Orthorhombic Cr3Pt13 from first principles

This crystal was modelled from Fe3Ir13 (Amm2) by replacing Fe by Cr, then replacing Ir by Pt.

Method
We optimised the atoms and lattice with plane-wave PBEsol in our DFT code, keeping the symmetry. We then ran the hybrid HSE06 (our DFT code) on the result. For comparison we relaxed it with the machine-learned potential PET-OMat-S.

Computing times, on virtual CPUs of a shared AMD EPYC server
Method | k-points | One run
PBEsol (our DFT code) | 4×6×6 | 2.9 min on 2 CPUs
MVS (VASP) | 4×6×6 | not given
r2SCAN (our DFT code) | 4×6×6 | 1.9 min on 2 CPUs
HSE06 (our DFT code) | 4×6×6 | 5.8 min on 16 CPUs
HISS (our DFT code) | 4×6×6 | 11 min on 16 CPUs
PET-OMat-S | n/a | under 1 s on 1 CPU
PBEsol+DMFT (w2dynamics) | 6×6×4 | not given
One run is the wall time to compute the 16-atom cell from scratch, at fixed geometry with those k-points, plus any analysis of its bands, orbitals and charges, which differs between methods. DMFT's k-points and times are for primitive cells, which can have fewer atoms, and one run covers its bands and all the iterations of its loop.

HSE06 tends to make a metal's bands too wide and its moments too large, so a GGA is often nearer to measurement. Bulk Cr3Pt13 was computed with parallel spins. At its relaxed geometry under PBEsol, the lower of two antiparallel starts ends about 25 meV per magnetic atom lower, so the moment, gap and stability given are not the ground state's.

Structure
data_Cr3Pt13
_symmetry_space_group_name_H-M 'Amm2'
_symmetry_Int_Tables_number 38
_cell_length_a 7.759
_cell_length_b 7.709
_cell_length_c 7.799
_cell_angle_alpha 90
_cell_angle_beta 90
_cell_angle_gamma 90
loop_
_atom_site_label
_atom_site_fract_x
_atom_site_fract_y
_atom_site_fract_z
Cr1 0 0 0.0126
Cr2 0.2565 0 0.7419
Pt1 0 0 0.5034
Pt2 0.5 0 0.9905
Pt3 0.5 0 0.4992
Pt4 0.2419 0 0.2469
Pt5 0 0.2675 0.2546
Pt6 0.5 0.2533 0.245
Pt7 0.2453 0.2571 0.4966

Stability
At 0 K, PET-OMat-S finds no imaginary vibration in a supercell of 64 atoms.

Properties
Property | Method and value
Formation energy (eV/atom) | PBEsol gives −0.140, PET-OMat-S gives −0.172
Spin moment per atom (μB) | PBEsol gives 0.44, HSE06 gives 0.56
Volume per atom (Å³) | PBEsol gives 14.58, PET-OMat-S gives 15.08
Bulk modulus (GPa) | PET-OMat-S gives 206

It has no band gap in PBEsol, and the states at the Fermi level are mainly Pt d and Cr d. It has none in HSE06 or HISS either. The hybrid HISS in our DFT code disagrees on the spin moment per atom, giving 0.79 μB. Dynamical mean-field theory (PBEsol+DMFT in w2dynamics; U = 4.5 eV and J = 0.7 eV on Cr d) describes the paramagnet at 600 K. Such results depend on U and J. The paramagnet is a bad metal, in which d electrons of Cr scatter too strongly to form quasiparticles, so it has no mass enhancement. It has unscreened d moments of up to 3.1 μB.